Relaxed structures: C34H44

Hydrostatic pressure was applied to C34H44. The atoms and the lattice relaxed at each pressure.

C34H44 (P-1), at 1 GPa, relaxed in r2SCAN+D3(BJ):
{"group": "P-1", "cell": {"a": 5.168, "b": 8.201, "c": 14.575, "alpha": 102.17, "beta": 98.36, "gamma": 96.42}, "sites": [["C", "2i", 0.0136, 0.5201, 0.6773], ["C", "2i", 0.0199, 0.0074, 0.369], ["C", "2i", 0.0775, 0.5589, 0.7795], ["C", "2i", 0.0862, 0.5196, 0.1722], ["C", "2i", 0.1159, 0.5582, 0.5242], ["C", "2i", 0.1722, 0.5941, 0.6238], ["C", "2i", 0.1899, 0.0817, 0.307], ["C", "2i", 0.2127, 0.118, 0.6908], ["C", "2i", 0.2165, 0.1501, 0.9307], ["C", "2i", 0.2186, 0.5981, 0.3713], ["C", "2i", 0.2767, 0.633, 0.4701], ["C", "2i", 0.3136, 0.6372, 0.22], ["C", "2i", 0.3195, 0.6835, 0.8268], ["C", "2i", 0.3281, 0.1738, 0.0355], ["C", "2i", 0.3817, 0.1958, 0.6302], ["C", "2i", 0.3828, 0.6781, 0.3172], ["C", "2i", 0.4147, 0.7033, 0.9325], ["H", "2i", 0.0322, 0.0625, 0.9087], ["H", "2i", 0.0437, 0.4928, 0.095], ["H", "2i", 0.0521, 0.8921, 0.5838], ["H", "2i", 0.0766, 0.1471, 0.2611], ["H", "2i", 0.1379, 0.9446, 0.4155], ["H", "2i", 0.1401, 0.2165, 0.739], ["H", "2i", 0.1781, 0.2694, 0.9136], ["H", "2i", 0.1842, 0.2188, 0.0792], ["H", "2i", 0.2565, 0.2557, 0.5838], ["H", "2i", 0.2665, 0.7479, 0.9746], ["H", "2i", 0.2687, 0.983, 0.2614], ["H", "2i", 0.2889, 0.8076, 0.8139], ["H", "2i", 0.3319, 0.053, 0.7357], ["H", "2i", 0.346, 0.6826, 0.6593], ["H", "2i", 0.355, 0.1727, 0.35], ["H", "2i", 0.356, 0.1005, 0.8867], ["H", "2i", 0.3624, 0.0523, 0.0508], ["H", "2i", 0.434, 0.6949, 0.1772], ["H", "2i", 0.4476, 0.5806, 0.9468], ["H", "2i", 0.449, 0.0945, 0.5814], ["H", "2i", 0.451, 0.72, 0.5076], ["H", "2i", 0.483, 0.6493, 0.7904]]}
